Orthorhombic TaNb2AlCN3 from first principles

This crystal was built from Nb3VCN3 (Pmm2; itself made from NbN by substitution) by replacing V by Al, then replacing 33.3% of the Nb by Ta in an ordered pattern.

The geometry is from r2SCAN (VASP, 520 eV cutoff) under symmetry constraints. Values from PBE (Quantum ESPRESSO) and the machine-learned potential MACE-MPA-0 follow a separate relaxation.

Computing times, on virtual CPUs of a shared server
Method | k-points | One run
r2SCAN (VASP) | 11×8×6 | not given
r2SCAN (GPAW) | 11×8×6 | 4.3 min on 8 CPUs
PBE (Quantum ESPRESSO) | 11×8×6 | not given
LAK (VASP) | 11×8×6 | not given
MACE-MPA-0 | n/a | under 1 s on 1 CPU
One run is the wall time to compute the 8-atom cell from scratch, at fixed geometry with those k-points, plus any analysis of its bands, orbitals and charges, which differs between methods.

The density of states is a broadened average over interpolated bands, and can be 20% or more from the value at the Fermi level itself. The formation energy's elemental references include diamond-cubic C.

Property | r2SCAN | PBE | MACE-MPA-0
Formation energy (eV/atom) | −0.952 | −0.795 | −0.768
Volume per atom (Å³) | 10.37 | 10.48 | 10.67
Density of states within 0.4 eV of E_F (states/eV per atom) | 0.32 | 0.35 | n/a

It has no band gap in r2SCAN, and the states at the Fermi level are mainly Nb d and Ta d.

At 0 K, MACE-MPA-0 finds it unstable, with imaginary vibration at the zone centre (down to 122i cm⁻¹).

The crystal is orthorhombic (Pmm2). Its primitive cell in POSCAR format:
TaNb2AlCN3
1.0
0 3.0447 0
-4.3624 0 0
0 0 6.2476
C N Al Ta Nb
1 3 1 1 2
Direct
0.5 0.5 0.2305
0 0 0.9936
0 0 0.4974
0.5 0.5 0.7817
0 0.5 0.0044
0 0.5 0.4959
0.5 0 0.7415
0.5 0 0.255